Relaxed structures from a DFT study of Ru on Ge's site in GeTe (R3m)

They can include metastable forms and reference structures, such as a clean host or a free molecule. Learned potentials proposed many of the starting structures, and made any amorphous part.

A periodic cell (Ge24RuTe25), relaxed in r2SCAN+rVV10:
50
Lattice="0 0 -10.8076 10.4285 6.0209 -3.6025 0 -12.0418 -3.6025" pbc="T T T"
Ge 8.349 -4.856 -14.467
Ge 10.384 -1.176 -14.433
Te 0.032 -9.835 -13.177
Te 8.535 4.924 -13.116
Te 2.107 -6.049 -12.963
Te 6.294 1.219 -12.96
Te 6.281 -6.022 -12.944
Te 4.216 -2.415 -12.923
Te 8.364 -2.413 -12.933
Ge 10.4 -3.607 -10.856
Ge 4.147 -0.017 -10.87
Ge 8.31 0.003 -10.87
Ge 10.402 3.638 -10.865
Ge 4.15 -7.268 -10.846
Ge 2.074 -3.607 -10.847
Ge 6.208 -3.6 -10.822
Ge 6.261 3.611 -10.827
Te 1.932 -1.082 -9.573
Te 0.018 -4.819 -9.357
Te 6.245 -1.177 -9.361
Te 2.106 -8.443 -9.326
Te 8.514 -4.895 -9.252
Te 4.188 -4.783 -9.317
Te 4.214 2.429 -9.335
Te 8.358 2.427 -9.341
Ge 6.258 -6.049 -7.251
Ge 2.072 1.193 -7.264
Ge 8.329 4.806 -7.272
Ge 2.071 -6.016 -7.232
Ge 4.179 -2.467 -7.231
Ge 8.343 -2.434 -7.246
Ge 6.215 1.199 -7.247
Ge 10.417 1.158 -7.212
Te 4.205 -7.21 -5.756
Te 6.266 -3.604 -5.752
Te 0.019 -7.186 -5.714
Te 2.096 -3.598 -5.732
Te 0.022 0.012 -5.735
Te 4.175 0.017 -5.725
Te 8.384 -0.01 -5.718
Te 6.265 3.612 -5.729
Ru 10.404 6.002 -3.853
Ge 2.062 -8.446 -3.664
Ge 4.158 -4.852 -3.668
Ge 2.074 -1.232 -3.657
Ge 4.133 2.381 -3.655
Ge 8.325 2.416 -3.65
Ge 6.259 -1.225 -3.627
Te 0.021 -2.224 -2.05
Te 1.96 1.128 -2.086

A periodic cell (Ge24RuTe25, charge +2), relaxed in r2SCAN+rVV10:
50
Lattice="0 0 -10.8076 10.4285 6.0209 -3.6025 0 -12.0418 -3.6025" pbc="T T T"
Ge 8.356 -4.842 -14.448
Ge 10.395 -1.187 -14.394
Te 0.016 -9.843 -13.216
Te 8.542 4.929 -13.121
Te 4.238 -2.411 -12.96
Te 6.318 1.252 -12.972
Te 2.124 -6.054 -12.938
Te 6.325 -6.025 -12.908
Te 8.374 -2.396 -12.903
Ge 2.004 -3.665 -10.866
Ge 6.146 -3.616 -10.902
Ge 10.385 -3.606 -10.861
Ge 4.12 -0.021 -10.874
Ge 6.251 3.606 -10.87
Ge 4.128 -7.251 -10.837
Ge 8.284 0.004 -10.839
Ge 10.416 3.639 -10.846
Te 1.916 -1.091 -9.615
Te 4.184 -4.797 -9.366
Te 4.203 2.425 -9.414
Te 2.101 -8.437 -9.319
Te 0.031 -4.816 -9.333
Te 6.251 -1.156 -9.336
Te 8.376 2.468 -9.306
Te 8.524 -4.839 -9.219
Ge 6.264 -6.046 -7.277
Ge 8.259 -2.458 -7.264
Ge 10.373 1.11 -7.293
Ge 2.081 -6.019 -7.245
Ge 4.177 -2.449 -7.19
Ge 2.036 1.169 -7.233
Ge 6.221 1.176 -7.24
Ge 8.301 4.792 -7.219
Te 0.036 -7.168 -5.755
Te 4.247 -7.201 -5.77
Te 8.368 0 -5.76
Te 2.116 -3.595 -5.703
Te 6.278 -3.593 -5.729
Te 0.031 0.017 -5.706
Te 4.181 0.013 -5.718
Te 6.286 3.626 -5.689
Ru 10.389 5.994 -3.908
Ge 2.042 -8.465 -3.666
Ge 2.068 -1.247 -3.663
Ge 8.326 2.419 -3.674
Ge 4.145 -4.875 -3.638
Ge 6.259 -1.217 -3.637
Ge 4.138 2.384 -3.639
Te 1.988 1.144 -2.09
Te 0.071 -2.245 -2.021

A periodic cell (Ge24RuTe25, charge +2, atomic moments summing to 1.5 μB), relaxed in r2SCAN+rVV10:
50
Lattice="0 0 -10.8076 10.4285 6.0209 -3.6025 0 -12.0418 -3.6025" pbc="T T T"
Ge 8.348 -4.855 -14.434
Ge 10.393 -1.187 -14.42
Te 0.023 -9.846 -13.195
Te 8.556 4.933 -13.145
Te 2.115 -6.064 -12.954
Te 6.308 1.226 -12.968
Te 6.302 -6.028 -12.921
Te 4.236 -2.43 -12.934
Te 8.383 -2.417 -12.921
Ge 2.029 -3.642 -10.87
Ge 6.143 -3.579 -10.887
Ge 4.137 0.013 -10.867
Ge 8.281 -0.004 -10.853
Ge 4.142 -7.242 -10.836
Ge 10.399 -3.606 -10.832
Ge 6.234 3.597 -10.834
Ge 10.405 3.637 -10.838
Te 1.914 -1.088 -9.606
Te 4.184 -4.781 -9.355
Te 6.237 -1.159 -9.354
Te 4.206 2.423 -9.355
Te 2.109 -8.443 -9.326
Te 0.029 -4.816 -9.349
Te 8.368 2.451 -9.324
Te 8.506 -4.861 -9.219
Ge 6.261 -6.027 -7.265
Ge 8.302 -2.452 -7.258
Ge 10.403 1.098 -7.272
Ge 2.066 -6.006 -7.227
Ge 4.182 -2.451 -7.213
Ge 2.05 1.177 -7.228
Ge 6.231 1.182 -7.239
Ge 8.315 4.798 -7.233
Te 4.223 -7.194 -5.766
Te 0.019 -7.16 -5.727
Te 2.105 -3.578 -5.724
Te 6.279 -3.595 -5.74
Te 0.031 0.013 -5.694
Te 4.184 0.022 -5.724
Te 8.382 -0.01 -5.75
Te 6.276 3.62 -5.722
Ru 10.414 6.008 -3.904
Ge 2.075 -8.47 -3.657
Ge 4.16 2.395 -3.669
Ge 8.339 2.403 -3.667
Ge 4.139 -4.878 -3.65
Ge 2.07 -1.235 -3.636
Ge 6.263 -1.235 -3.622
Te 2 1.15 -2.097
Te 0.046 -2.252 -2.026

A periodic cell (Ge24RuTe25, charge +4), relaxed in r2SCAN+rVV10:
50
Lattice="0 0 -10.8076 10.4285 6.0209 -3.6025 0 -12.0418 -3.6025" pbc="T T T"
Te 10.387 -3.821 -16.812
Ge 6.217 -8.405 -14.453
Ge 8.377 -4.855 -14.427
Te 8.605 4.918 -13.144
Te 4.179 -9.584 -13
Te 8.391 -2.429 -12.972
Te 6.343 1.213 -12.976
Te 2.092 -6.084 -12.942
Te 6.302 -6.019 -12.929
Te 4.239 -2.47 -12.946
Ge 2.047 -3.61 -10.865
Ge 6.209 -3.548 -10.89
Ge 4.18 0.089 -10.855
Ge 2.034 -10.866 -10.817
Ge 0.007 -7.216 -10.826
Ge 4.181 -7.219 -10.817
Ge 8.347 -7.216 -10.786
Ge 8.326 0.082 -10.805
Te 1.929 -1.037 -9.666
Te 0.061 -4.818 -9.373
Te 4.213 -4.764 -9.4
Te 6.273 -1.111 -9.359
Te 0.025 -12.021 -9.291
Te 2.107 -8.436 -9.34
Te 6.295 -8.402 -9.291
Te 8.384 2.526 -9.345
Te 8.521 -4.824 -9.228
Ru 10.414 -6.006 -7.515
Ge 0.036 -9.638 -7.262
Ge 6.324 -6.035 -7.26
Ge 8.237 -2.429 -7.263
Ge 10.369 1.092 -7.259
Ge 2.126 -5.991 -7.195
Ge 0.011 -2.37 -7.241
Ge 4.189 -2.417 -7.194
Ge 6.238 1.192 -7.197
Te 4.274 -7.198 -5.782
Te 0.049 -7.15 -5.736
Te 2.126 -3.557 -5.714
Te 6.274 -3.588 -5.713
Te 4.158 0.043 -5.735
Te 8.347 -0.011 -5.727
Ge 4.211 2.414 -3.664
Ge 1.996 -8.48 -3.647
Ge 4.119 -4.894 -3.63
Ge 2.103 -1.281 -3.59
Ge 6.251 -1.272 -3.637
Ge 8.381 2.398 -3.642
Te 2.004 1.128 -2.078
Te 0.05 -2.248 -1.985

A periodic cell (Ge24RuTe25, charge -2), relaxed in r2SCAN+rVV10:
50
Lattice="0 0 -10.8076 10.4285 6.0209 -3.6025 0 -12.0418 -3.6025" pbc="T T T"
Ge 8.34 -4.85 -14.509
Ge 10.378 -1.236 -14.498
Te 0.039 -9.764 -13.109
Te 8.546 4.93 -13.124
Te 2.11 -6.017 -12.979
Te 8.356 -2.413 -12.953
Te 6.286 1.217 -12.959
Te 6.288 -6.005 -12.945
Te 4.245 -2.417 -12.884
Ge 4.119 -7.295 -10.873
Ge 4.138 -0.057 -10.88
Ge 8.332 0.002 -10.882
Ge 10.4 3.624 -10.908
Ge 6.266 -3.661 -10.808
Ge 2.072 -3.627 -10.846
Ge 10.37 -3.604 -10.834
Ge 6.262 3.613 -10.826
Te 1.996 -1.115 -9.506
Te 0.018 -4.831 -9.37
Te 6.278 -1.19 -9.377
Te 2.088 -8.449 -9.328
Te 4.188 -4.799 -9.333
Te 4.22 2.433 -9.334
Te 8.374 2.429 -9.341
Te 8.58 -4.929 -9.14
Ge 2.063 -6.033 -7.264
Ge 6.249 -6.04 -7.276
Ge 4.127 -2.441 -7.299
Ge 2.046 1.175 -7.286
Ge 6.177 1.189 -7.275
Ge 8.327 -2.423 -7.246
Ge 10.395 1.23 -7.201
Ge 8.335 4.813 -7.231
Te 4.2 -7.212 -5.754
Te 2.096 -3.599 -5.752
Te 6.259 -3.595 -5.764
Te 0.033 -7.162 -5.68
Te 0.022 0.008 -5.738
Te 4.162 0.004 -5.729
Te 8.37 -0.003 -5.733
Te 6.256 3.609 -5.736
Ge 2.024 -8.436 -3.677
Ge 4.165 -4.83 -3.679
Ge 6.233 -1.225 -3.663
Ge 4.14 2.385 -3.657
Ge 8.324 2.403 -3.675
Ge 2.067 -1.259 -3.633
Te 1.963 1.13 -2.07
Te 0.024 -2.152 -1.943
Ru 0.027 0.011 -0.195

A periodic cell (Ge24RuTe25, charge -2, atomic moments summing to 1.3 μB), relaxed in r2SCAN+rVV10:
50
Lattice="0 0 -10.8076 10.4285 6.0209 -3.6025 0 -12.0418 -3.6025" pbc="T T T"
Ge 8.324 -4.869 -14.505
Ge 10.386 -1.245 -14.508
Te 0.041 -9.765 -13.101
Te 8.529 4.919 -13.136
Te 2.104 -6.009 -12.97
Te 8.359 -2.423 -12.962
Te 6.272 1.211 -12.956
Te 6.283 -6.019 -12.934
Te 4.231 -2.423 -12.903
Ge 4.13 -7.276 -10.871
Ge 4.154 -0.058 -10.86
Ge 8.334 0.007 -10.871
Ge 10.377 3.62 -10.902
Ge 6.288 -3.664 -10.806
Ge 2.073 -3.607 -10.843
Ge 10.398 -3.599 -10.848
Ge 6.262 3.613 -10.838
Te 1.995 -1.112 -9.498
Te 0.016 -4.84 -9.379
Te 6.283 -1.2 -9.365
Te 4.208 2.424 -9.353
Te 2.087 -8.447 -9.337
Te 4.201 -4.812 -9.336
Te 8.359 2.429 -9.33
Te 8.575 -4.902 -9.168
Ge 6.237 -6.055 -7.253
Ge 2.058 -6.018 -7.257
Ge 4.121 -2.43 -7.307
Ge 2.048 1.176 -7.278
Ge 6.2 1.188 -7.267
Ge 8.346 -2.432 -7.242
Ge 10.4 1.252 -7.202
Ge 8.354 4.821 -7.217
Te 4.187 -7.22 -5.751
Te 2.087 -3.592 -5.759
Te 6.249 -3.59 -5.776
Te 0.009 0.002 -5.751
Te 0.022 -7.17 -5.697
Te 4.161 0.002 -5.735
Te 8.365 0.016 -5.734
Te 6.257 3.611 -5.732
Ge 2.032 -8.426 -3.658
Ge 4.171 -4.833 -3.669
Ge 6.245 -1.235 -3.654
Ge 4.14 2.386 -3.659
Ge 8.305 2.401 -3.655
Ge 2.082 -1.241 -3.644
Te 1.958 1.127 -2.069
Te 0.043 -2.169 -1.964
Ru 0.026 0.011 -0.193

A periodic cell (Ge24RuTe25, charge -4), relaxed in r2SCAN+rVV10:
50
Lattice="0 0 -10.8076 10.4285 6.0209 -3.6025 0 -12.0418 -3.6025" pbc="T T T"
Ge 10.404 -1.28 -14.573
Ge 8.344 -4.86 -14.538
Te 8.553 4.937 -13.152
Te 0.052 -9.74 -13.073
Te 2.098 -5.967 -12.986
Te 8.362 -2.41 -12.982
Te 6.278 1.223 -12.976
Te 6.315 -6.021 -12.921
Te 4.293 -2.463 -12.868
Ge 4.11 -7.261 -10.906
Ge 2.064 -3.608 -10.868
Ge 4.169 -0.074 -10.875
Ge 8.346 0.026 -10.879
Ge 6.262 3.61 -10.852
Ge 10.394 3.629 -10.934
Ge 6.35 -3.737 -10.823
Ge 10.359 -3.556 -10.812
Te 2.022 -1.112 -9.47
Te 2.071 -8.448 -9.366
Te 0.024 -4.851 -9.41
Te 4.21 -4.833 -9.374
Te 6.311 -1.224 -9.384
Te 4.2 2.421 -9.387
Te 8.374 2.455 -9.319
Te 8.649 -4.909 -9.044
Ge 4.095 -2.397 -7.369
Ge 2.052 -6.014 -7.294
Ge 6.247 -6.032 -7.328
Ge 8.338 -2.44 -7.265
Ge 2.041 1.171 -7.302
Ge 6.199 1.16 -7.302
Ge 10.366 1.339 -7.217
Ge 8.372 4.827 -7.149
Te 4.2 -7.221 -5.771
Te 2.096 -3.6 -5.776
Te 6.24 -3.581 -5.809
Te 0.022 0.009 -5.761
Te 4.15 -0.009 -5.761
Te 8.347 0.035 -5.767
Te 6.259 3.609 -5.759
Te 0.013 -7.097 -5.661
Ge 2.025 -8.4 -3.671
Ge 4.198 -4.833 -3.674
Ge 6.25 -1.242 -3.695
Ge 4.152 2.393 -3.657
Ge 8.334 2.398 -3.724
Ge 2.101 -1.297 -3.604
Te 1.968 1.135 -2.074
Te 0.075 -2.1 -1.837
Ru 0.085 0.045 -0.153

A periodic cell (Ge24RuTe25, charge -4, atomic moments summing to 1.1 μB), relaxed in r2SCAN+rVV10:
50
Lattice="0 0 -10.8076 10.4285 6.0209 -3.6025 0 -12.0418 -3.6025" pbc="T T T"
Ge 8.387 -4.822 -14.579
Ge 10.399 -1.261 -14.553
Te 0.022 -9.76 -13.055
Te 8.494 4.903 -13.133
Te 2.101 -5.993 -12.99
Te 8.366 -2.412 -12.969
Te 6.245 1.214 -12.954
Te 6.304 -6.011 -12.944
Te 4.253 -2.437 -12.891
Ge 4.141 -7.264 -10.934
Ge 2.053 -3.597 -10.872
Ge 4.16 -0.041 -10.929
Ge 8.333 0.022 -10.902
Ge 6.272 3.616 -10.856
Ge 6.305 -3.707 -10.818
Ge 10.406 -3.6 -10.826
Te 1.988 -1.122 -9.46
Te 2.093 -8.443 -9.361
Te 0.01 -4.837 -9.396
Te 4.186 -4.812 -9.364
Te 6.286 -1.206 -9.393
Te 4.2 2.423 -9.375
Te 8.378 2.443 -9.339
Te 8.592 -4.937 -9.099
Ge 0.019 -2.369 -7.37
Ge 2.061 -6.029 -7.273
Ge 6.257 -6.04 -7.321
Ge 4.108 -2.41 -7.346
Ge 8.342 -2.448 -7.264
Ge 2.048 1.178 -7.305
Ge 6.208 1.195 -7.328
Ge 10.374 1.296 -7.213
Ge 8.336 4.809 -7.229
Te 2.097 -3.591 -5.762
Te 6.244 -3.595 -5.796
Te 4.163 0.008 -5.755
Te 8.358 0.011 -5.763
Te 4.173 -7.244 -5.746
Te 0.017 -7.131 -5.674
Te 0.014 0.009 -5.729
Te 6.212 3.586 -5.706
Te 1.876 -10.953 -5.537
Ru 0.036 -12.017 -3.776
Ge 2.048 -8.417 -3.72
Ge 4.189 -4.841 -3.696
Ge 6.238 -1.224 -3.675
Ge 4.154 2.397 -3.749
Ge 8.331 2.412 -3.72
Ge 2.075 -1.224 -3.623
Te 0.017 -2.12 -1.886

A periodic cell (Ge24RuTe25, charge -3, atomic moments summing to 0.6 μB), relaxed in r2SCAN+rVV10:
50
Lattice="0 0 -10.8076 10.4285 6.0209 -3.6025 0 -12.0418 -3.6025" pbc="T T T"
Ge 8.332 -4.86 -14.518
Ge 10.383 -1.255 -14.533
Te 0.043 -9.756 -13.088
Te 8.541 4.927 -13.138
Te 2.105 -6.001 -12.977
Te 8.357 -2.416 -12.961
Te 6.273 1.214 -12.958
Te 6.294 -6.014 -12.929
Te 4.256 -2.436 -12.873
Ge 4.115 -7.285 -10.883
Ge 2.063 -3.619 -10.853
Ge 4.146 -0.066 -10.875
Ge 8.34 0.008 -10.876
Ge 10.386 3.622 -10.913
Ge 6.295 -3.69 -10.809
Ge 10.371 -3.587 -10.828
Ge 6.262 3.613 -10.83
Te 2.003 -1.116 -9.487
Te 0.014 -4.843 -9.383
Te 6.291 -1.205 -9.374
Te 2.079 -8.451 -9.339
Te 4.192 -4.815 -9.345
Te 4.211 2.424 -9.349
Te 8.37 2.437 -9.322
Te 8.607 -4.92 -9.105
Ge 2.053 -6.027 -7.271
Ge 6.235 -6.047 -7.28
Ge 4.108 -2.425 -7.333
Ge 8.332 -2.434 -7.25
Ge 2.041 1.172 -7.288
Ge 6.184 1.178 -7.282
Ge 10.387 1.272 -7.202
Ge 8.352 4.82 -7.196
Te 4.19 -7.221 -5.754
Te 2.092 -3.597 -5.759
Te 6.243 -3.59 -5.783
Te 0.023 -7.14 -5.665
Te 0.016 0.007 -5.743
Te 4.154 -0.003 -5.739
Te 8.359 0.011 -5.742
Te 6.254 3.607 -5.737
Ge 2.023 -8.429 -3.672
Ge 4.174 -4.83 -3.674
Ge 6.235 -1.236 -3.669
Ge 4.143 2.388 -3.668
Ge 8.311 2.395 -3.679
Ge 2.08 -1.267 -3.627
Te 1.961 1.13 -2.064
Te 0.044 -2.131 -1.903
Ru 0.048 0.025 -0.177

A periodic cell (Ge24RuTe25, charge -1, atomic moments summing to 0.6 μB), relaxed in r2SCAN+rVV10:
50
Lattice="0 0 -10.8076 10.4285 6.0209 -3.6025 0 -12.0418 -3.6025" pbc="T T T"
Ge 8.337 -4.856 -14.489
Ge 10.378 -1.212 -14.468
Te 0.029 -9.791 -13.131
Te 8.535 4.922 -13.122
Te 2.104 -6.039 -12.97
Te 6.283 1.213 -12.961
Te 6.276 -6.02 -12.947
Te 4.223 -2.42 -12.906
Te 8.353 -2.421 -12.947
Ge 4.127 -7.288 -10.859
Ge 4.138 -0.049 -10.868
Ge 8.323 -0.002 -10.874
Ge 10.397 3.624 -10.885
Ge 2.076 -3.618 -10.841
Ge 6.243 -3.638 -10.811
Ge 10.386 -3.616 -10.844
Ge 6.258 3.607 -10.827
Te 1.969 -1.113 -9.526
Te 0.014 -4.831 -9.363
Te 6.258 -1.191 -9.368
Te 2.088 -8.448 -9.325
Te 4.183 -4.8 -9.328
Te 4.21 2.423 -9.336
Te 8.36 2.418 -9.343
Te 8.537 -4.917 -9.201
Ge 6.251 -6.049 -7.257
Ge 4.147 -2.458 -7.269
Ge 2.055 1.183 -7.274
Ge 6.19 1.187 -7.259
Ge 8.332 4.81 -7.252
Ge 2.065 -6.03 -7.248
Ge 8.336 -2.429 -7.241
Ge 10.404 1.198 -7.203
Te 4.197 -7.217 -5.755
Te 6.258 -3.604 -5.757
Te 0.022 -7.185 -5.703
Te 2.088 -3.604 -5.745
Te 0.014 0.003 -5.738
Te 4.163 0 -5.728
Te 8.37 -0.011 -5.728
Te 6.249 3.601 -5.73
Ge 2.033 -8.443 -3.664
Ge 4.159 -4.842 -3.671
Ge 4.142 2.385 -3.662
Ge 8.32 2.408 -3.656
Ge 2.063 -1.244 -3.643
Ge 6.24 -1.228 -3.645
Te 1.947 1.119 -2.069
Te 0.013 -2.2 -2.004
Ru 0.002 -0.006 -0.217

A periodic cell (Ge24RuTe25, charge +1, atomic moments summing to 0.8 μB), relaxed in r2SCAN+rVV10:
50
Lattice="0 0 -10.8076 10.4285 6.0209 -3.6025 0 -12.0418 -3.6025" pbc="T T T"
Ge 8.347 -4.848 -14.452
Ge 10.389 -1.185 -14.413
Te 0.032 -9.84 -13.197
Te 8.536 4.925 -13.117
Te 2.113 -6.053 -12.953
Te 6.307 1.234 -12.962
Te 6.3 -6.024 -12.923
Te 4.227 -2.412 -12.935
Te 8.369 -2.404 -12.915
Ge 2.039 -3.642 -10.861
Ge 6.162 -3.593 -10.873
Ge 10.398 -3.613 -10.858
Ge 4.14 -0.007 -10.876
Ge 8.301 0.004 -10.853
Ge 4.144 -7.26 -10.843
Ge 6.259 3.608 -10.84
Ge 10.407 3.634 -10.85
Te 1.924 -1.083 -9.599
Te 6.248 -1.171 -9.351
Te 4.214 2.429 -9.362
Te 2.109 -8.442 -9.323
Te 0.024 -4.819 -9.346
Te 4.183 -4.786 -9.344
Te 8.366 2.445 -9.319
Te 8.517 -4.86 -9.233
Ge 6.261 -6.044 -7.261
Ge 8.3 -2.445 -7.256
Ge 10.399 1.108 -7.267
Ge 2.078 -6.016 -7.233
Ge 4.176 -2.456 -7.209
Ge 2.057 1.181 -7.242
Ge 6.218 1.192 -7.243
Ge 8.32 4.803 -7.237
Te 4.226 -7.202 -5.758
Te 0.031 -7.179 -5.727
Te 2.106 -3.596 -5.716
Te 6.271 -3.597 -5.74
Te 0.026 0.014 -5.714
Te 4.178 0.02 -5.718
Te 8.377 -0.011 -5.742
Te 6.271 3.619 -5.711
Ru 10.393 5.998 -3.895
Ge 2.07 -8.458 -3.67
Ge 4.152 -4.862 -3.653
Ge 2.068 -1.234 -3.658
Ge 4.148 2.39 -3.653
Ge 8.328 2.416 -3.659
Ge 6.26 -1.221 -3.626
Te 1.976 1.136 -2.09
Te 0.051 -2.238 -2.031

A periodic cell (Ge24RuTe25, charge +3, atomic moments summing to 0.7 μB), relaxed in r2SCAN+rVV10:
50
Lattice="0 0 -10.8076 10.4285 6.0209 -3.6025 0 -12.0418 -3.6025" pbc="T T T"
Ge 8.358 -4.845 -14.433
Ge 10.399 -1.19 -14.408
Te 0.008 -9.849 -13.209
Te 8.564 4.939 -13.152
Te 4.244 -2.429 -12.95
Te 6.316 1.245 -12.977
Te 2.125 -6.067 -12.941
Te 6.326 -6.027 -12.912
Te 8.387 -2.407 -12.917
Ge 2.006 -3.664 -10.873
Ge 6.129 -3.598 -10.91
Ge 4.114 -0.004 -10.86
Ge 6.228 3.596 -10.857
Ge 4.131 -7.237 -10.835
Ge 10.386 -3.603 -10.831
Ge 8.264 -0.003 -10.838
Ge 10.415 3.643 -10.837
Te 1.902 -1.101 -9.616
Te 4.187 -4.794 -9.375
Te 4.197 2.419 -9.398
Te 2.104 -8.442 -9.334
Te 0.038 -4.811 -9.34
Te 6.236 -1.148 -9.342
Te 8.379 2.473 -9.317
Te 8.515 -4.849 -9.204
Ge 6.264 -6.031 -7.275
Ge 8.272 -2.458 -7.261
Ge 10.38 1.095 -7.294
Ge 2.061 -6.008 -7.233
Ge 4.186 -2.443 -7.2
Ge 2.03 1.167 -7.228
Ge 6.23 1.171 -7.241
Ge 8.305 4.793 -7.215
Te 4.241 -7.192 -5.778
Te 8.373 0 -5.769
Te 0.02 -7.15 -5.745
Te 2.114 -3.577 -5.721
Te 6.288 -3.59 -5.732
Te 0.036 0.016 -5.689
Te 4.183 0.017 -5.733
Te 6.291 3.628 -5.711
Ru 10.409 6.004 -3.91
Ge 2.052 -8.478 -3.651
Ge 4.144 2.386 -3.653
Ge 8.334 2.409 -3.676
Ge 4.134 -4.888 -3.632
Ge 2.064 -1.245 -3.638
Ge 6.256 -1.234 -3.627
Te 2.004 1.153 -2.099
Te 0.063 -2.253 -2.013

A periodic cell (Ge24RuTe25, charge +3, atomic moments summing to 2.2 μB), relaxed in r2SCAN+rVV10:
50
Lattice="0 0 -10.8076 10.4285 6.0209 -3.6025 0 -12.0418 -3.6025" pbc="T T T"
Ge 8.367 -4.857 -14.43
Ge 10.402 -1.183 -14.412
Te 0.025 -9.835 -13.223
Te 8.563 4.94 -13.143
Te 2.104 -6.074 -12.967
Te 6.307 1.22 -12.974
Te 6.311 -6.029 -12.933
Te 4.227 -2.446 -12.929
Te 8.383 -2.423 -12.919
Ge 2.016 -3.635 -10.881
Ge 6.135 -3.585 -10.906
Ge 4.151 0.028 -10.878
Ge 8.274 0.014 -10.854
Ge 4.141 -7.241 -10.822
Ge 10.394 -3.616 -10.826
Ge 6.235 3.595 -10.844
Ge 10.412 3.649 -10.83
Te 1.924 -1.087 -9.625
Te 4.17 -4.78 -9.356
Te 6.224 -1.166 -9.366
Te 4.209 2.428 -9.368
Te 2.104 -8.449 -9.315
Te 0.019 -4.816 -9.345
Te 10.425 -1.141 -9.325
Te 8.369 2.46 -9.331
Te 8.494 -4.878 -9.207
Ge 6.261 -6.024 -7.275
Ge 8.292 -2.463 -7.277
Ge 10.395 1.083 -7.298
Ge 2.057 -6.007 -7.222
Ge 4.182 -2.447 -7.207
Ge 2.05 1.177 -7.219
Ge 6.233 1.183 -7.222
Ge 8.302 4.793 -7.241
Te 4.213 -7.196 -5.77
Te 2.098 -3.575 -5.717
Te 6.27 -3.601 -5.74
Te 0.029 0.011 -5.683
Te 4.171 0.021 -5.713
Te 8.375 -0.019 -5.75
Te 6.272 3.62 -5.715
Ru 10.422 6.017 -3.915
Ge 2.104 -8.464 -3.672
Ge 4.149 -4.888 -3.652
Ge 4.165 2.4 -3.684
Ge 8.344 2.406 -3.675
Ge 2.065 -1.233 -3.623
Ge 6.258 -1.242 -3.619
Te 2.01 1.159 -2.092
Te 0.022 -2.247 -2.005

A periodic cell (Ge24RuTe25, charge -3, atomic moments summing to 0.8 μB), relaxed in r2SCAN+rVV10:
50
Lattice="0 0 -10.8076 10.4285 6.0209 -3.6025 0 -12.0418 -3.6025" pbc="T T T"
Te 10.388 -3.541 -16.469
Te 8.296 -7.196 -16.436
Ge 6.34 -8.336 -14.634
Ge 10.309 -1.297 -14.604
Ge 8.261 -4.89 -14.491
Te 4.444 -2.551 -13.006
Te 8.341 -2.366 -12.976
Te 6.221 -6.017 -12.933
Te 10.358 -5.972 -12.911
Te 2.115 -5.881 -12.898
Te 6.149 1.181 -12.874
Te 4.097 -9.551 -12.824
Te 10.312 1.229 -12.784
Ru 2.338 -1.379 -12.115
Ge 8.362 0.067 -10.993
Ge 2.01 -10.781 -10.922
Ge 4.073 -7.303 -10.916
Ge 8.266 -7.183 -10.907
Ge 10.311 -3.615 -10.878
Ge 2.033 -3.519 -10.903
Ge 10.258 3.589 -10.906
Ge 6.265 -3.675 -10.751
Ge 4.033 -0.075 -10.79
Te 2.05 -8.385 -9.305
Te 6.232 -8.392 -9.315
Te 4.165 -4.774 -9.286
Te 6.218 -1.215 -9.263
Te 10.363 -1.169 -9.313
Te 8.309 2.435 -9.293
Te 8.394 -4.794 -9.233
Te 1.989 -1.101 -9.212
Ge 4.058 -2.363 -7.458
Ge 4.029 -9.687 -7.282
Ge 1.958 -5.995 -7.276
Ge 8.236 -2.389 -7.281
Ge 6.142 1.223 -7.304
Ge 6.142 -6.048 -7.249
Ge 10.394 1.321 -7.248
Te 1.986 -10.727 -5.652
Te 4.139 -7.234 -5.744
Te 2.042 -3.596 -5.718
Te 6.224 -3.571 -5.73
Te 4.16 0.034 -5.708
Te 8.319 0.084 -5.723
Te 10.282 3.651 -5.614
Ge 4.09 -4.861 -3.799
Ge 6.23 -1.158 -3.787
Ge 2.108 -1.207 -3.735
Ge 1.956 -8.428 -3.558
Ge 8.228 2.4 -3.579

A periodic cell (Ge24RuTe25, charge -4), relaxed in r2SCAN+rVV10:
50
Lattice="0 0 -10.8076 10.4285 6.0209 -3.6025 0 -12.0418 -3.6025" pbc="T T T"
Ge 8.382 -4.763 -14.77
Ge 6.259 -1.285 -14.403
Te 0.2 -9.686 -12.896
Te 6.26 -6.035 -12.907
Te 4.189 -2.411 -12.852
Te 8.378 -2.409 -12.907
Te 6.304 1.268 -12.921
Te 8.412 4.723 -12.882
Te 2.088 -6.066 -12.83
Ge 0.07 -7.355 -11.077
Ge 4.301 -7.255 -11.064
Ge 8.414 -0.08 -11.005
Ge 6.398 3.664 -11.032
Ge 6.364 -3.675 -10.919
Ge 4.168 -0.117 -10.851
Ge 10.425 3.548 -10.911
Ge 2.144 -3.659 -10.819
Te 2.084 -1.191 -9.388
Te 2.117 -8.447 -9.307
Te 8.424 -4.886 -9.333
Te 0.057 -4.846 -9.294
Te 4.251 -4.829 -9.294
Te 6.335 -1.243 -9.32
Te 4.212 2.396 -9.293
Te 8.393 2.379 -9.335
Ge 4.026 -2.381 -7.486
Ge 0.121 -9.664 -7.366
Ge 2.096 -6.094 -7.371
Ge 8.428 -2.398 -7.443
Ge 8.409 4.728 -7.371
Ge 6.317 -6.01 -7.29
Ge 2.154 1.167 -7.306
Ge 6.266 1.206 -7.309
Ru 8.124 -4.574 -6.423
Te 0.089 -7.264 -5.762
Te 2.114 -3.626 -5.795
Te 6.341 3.589 -5.765
Te 0.107 -0.042 -5.712
Te 4.252 0.031 -5.696
Te 8.385 -0.03 -5.722
Te 4.188 -7.214 -5.637
Te 5.954 -3.441 -5.522
Ge 2.196 -8.386 -3.756
Ge 2.066 -1.214 -3.803
Ge 4.265 -4.858 -3.731
Ge 4.109 2.349 -3.708
Ge 8.315 2.34 -3.706
Ge 0.026 -4.811 -3.62
Te 0.071 -2.419 -2.164
Te 2.122 1.166 -2.118
